Cubic KBaZrNbO6 from first principles

KBaZrNbO6 was modelled from NaBaTiNbO6 (F-43m) by replacing Na by K, then replacing Ti by Zr.

How was it computed?
Structure relaxed by r2SCAN in the program VASP. Also run on that structure: the hybrid HSE06 (VASP). Relaxed separately: PBEsol (VASP) and the machine-learned potential MACE-MPA-0.

Computing times, on virtual CPUs of a shared AMD EPYC server
Method | k-points | One run
r2SCAN (VASP) | 6×6×6 | not given
r2SCAN (GPAW) | 6×6×6 | 9.5 min on 4 CPUs
PBEsol (VASP) | 6×6×6 | not given
rSCAN (GPAW) | 6×6×6 | 8 min on 4 CPUs
HSE06 (VASP) | 3×3×3 | not given
MACE-MPA-0 | n/a | under 1 s on 1 CPU
One run is the wall time to compute the 10-atom cell from scratch, at fixed geometry with those k-points, plus any analysis of its bands, orbitals and charges, which differs between methods.

What does the calculation predict?
Property | r2SCAN | HSE06 | PBEsol | MACE-MPA-0
Band gap (eV) | 2.76 | 3.68 | 2.29 | n/a
Formation energy (eV/atom) | −3.251 | n/a | −3.049 | −3.001
Volume per atom (Å³) | 13.87 | n/a | 13.69 | 14.43
Bulk modulus (GPa) | n/a | n/a | n/a | 155
Harmonic-mean electron mass (m_e) | 0.518 | n/a | 0.477 | n/a

In r2SCAN the gap is direct; the valence edge is mainly O p; the conduction edge is mainly Nb d and Zr d.

What is known of its stability?
At 0 K, MACE-MPA-0 finds no imaginary vibration in a supercell of 80 atoms.

Where are the atoms?
data_KBaZrNbO6
_symmetry_space_group_name_H-M 'F-43m'
_symmetry_Int_Tables_number 216
_cell_length_a 8.217
_cell_length_b 8.217
_cell_length_c 8.217
_cell_angle_alpha 90
_cell_angle_beta 90
_cell_angle_gamma 90
loop_
_atom_site_label
_atom_site_fract_x
_atom_site_fract_y
_atom_site_fract_z
O1 0.0065 0.25 0.75
K1 0 0 0
Zr1 0.25 0.25 0.25
Nb1 0.25 0.25 0.75
Ba1 0 0 0.5

Zr has 6 O at 2.11 Å; Nb has 6 O at 2.00 Å.